Relaxed structures: LaIn2BiTe4

In LaIn2BiTe4, every La atom was replaced by Y or Lu. Each began in the structure of LaIn2BiTe4, and the atoms and the lattice relaxed within its symmetry.

LaIn2BiTe4 (P2/m), relaxed in PBEsol (GPAW):
{"group": "P2/m", "cell": {"a": 7.82, "b": 4.493, "c": 8.09, "beta": 108.76}, "sites": [["Bi", "1e", 0.5, 0.5, 0], ["In", "1f", 0, 0.5, 0.5], ["In", "1g", 0.5, 0, 0.5], ["La", "1a", 0, 0, 0], ["Te", "2m", 0.2564, 0, 0.761], ["Te", "2n", 0.2473, 0.5, 0.2399]]}

LaIn2BiTe4 (P2/m), relaxed in N12 (VASP):
{"group": "P2/m", "cell": {"a": 7.892, "b": 4.54, "c": 8.262, "beta": 108.56}, "sites": [["Bi", "1e", 0.5, 0.5, 0], ["In", "1f", 0, 0.5, 0.5], ["In", "1g", 0.5, 0, 0.5], ["La", "1a", 0, 0, 0], ["Te", "2m", 0.2597, 0, 0.7703], ["Te", "2n", 0.2452, 0.5, 0.2303]]}

LaIn2BiTe4 (P2/m), relaxed in vdW-DF-cx (SIESTA):
{"group": "P2/m", "cell": {"a": 7.881, "b": 4.538, "c": 8.231, "beta": 108.63}, "sites": [["Bi", "1e", 0.5, 0.5, 0], ["In", "1f", 0, 0.5, 0.5], ["In", "1g", 0.5, 0, 0.5], ["La", "1a", 0, 0, 0], ["Te", "2m", 0.2558, 0, 0.7632], ["Te", "2n", 0.2455, 0.5, 0.2366]]}

YIn2BiTe4 (P2/m), relaxed in PBEsol (GPAW):
{"group": "P2/m", "cell": {"a": 7.692, "b": 4.395, "c": 8.047, "beta": 108.36}, "sites": [["Bi", "1e", 0.5, 0.5, 0], ["In", "1f", 0, 0.5, 0.5], ["In", "1g", 0.5, 0, 0.5], ["Te", "2m", 0.2472, 0, 0.7647], ["Te", "2n", 0.2358, 0.5, 0.2302], ["Y", "1a", 0, 0, 0]]}

LuIn2BiTe4 (P2/m), relaxed in PBEsol (GPAW):
{"group": "P2/m", "cell": {"a": 7.648, "b": 4.37, "c": 8.034, "beta": 108.2}, "sites": [["Bi", "1e", 0.5, 0.5, 0], ["In", "1f", 0, 0.5, 0.5], ["In", "1g", 0.5, 0, 0.5], ["Lu", "1a", 0, 0, 0], ["Te", "2m", 0.2439, 0, 0.7665], ["Te", "2n", 0.2311, 0.5, 0.226]]}

LuIn2BiTe4 (P2/m), relaxed in N12 (VASP):
{"group": "P2/m", "cell": {"a": 7.671, "b": 4.391, "c": 8.225, "beta": 107.88}, "sites": [["Bi", "1e", 0.5, 0.5, 0], ["In", "1f", 0, 0.5, 0.5], ["In", "1g", 0.5, 0, 0.5], ["Lu", "1a", 0, 0, 0], ["Te", "2m", 0.2466, 0, 0.7744], ["Te", "2n", 0.2294, 0.5, 0.2189]]}

LuIn2BiTe4 (P2/m), relaxed in vdW-DF-cx (SIESTA):
{"group": "P2/m", "cell": {"a": 7.711, "b": 4.402, "c": 8.178, "beta": 107.93}, "sites": [["Bi", "1e", 0.5, 0.5, 0], ["In", "1f", 0, 0.5, 0.5], ["In", "1g", 0.5, 0, 0.5], ["Lu", "1a", 0, 0, 0], ["Te", "2m", 0.2438, 0, 0.7697], ["Te", "2n", 0.2287, 0.5, 0.222]]}

LuIn2BiTe4 (P2/m), held on the lattice of LaIn2BiTe4, relaxed in r2SCAN (VASP):
{"group": "P2/m", "cell": {"a": 7.974, "b": 4.583, "c": 8.291, "beta": 108.65}, "sites": [["Bi", "1e", 0.5, 0.5, 0], ["In", "1f", 0, 0.5, 0.5], ["In", "1g", 0.5, 0, 0.5], ["Lu", "1a", 0, 0, 0], ["Te", "2m", 0.2486, 0, 0.7787], ["Te", "2n", 0.2289, 0.5, 0.2148]]}

LuIn2BiTe4 (P2/m), held on the lattice of LaIn2BiTe4, relaxed in PBEsol (GPAW):
{"group": "P2/m", "cell": {"a": 7.818, "b": 4.493, "c": 8.092, "beta": 108.78}, "sites": [["Bi", "1e", 0.5, 0.5, 0], ["In", "1f", 0, 0.5, 0.5], ["In", "1g", 0.5, 0, 0.5], ["Lu", "1a", 0, 0, 0], ["Te", "2m", 0.2455, 0, 0.7718], ["Te", "2n", 0.2302, 0.5, 0.221]]}
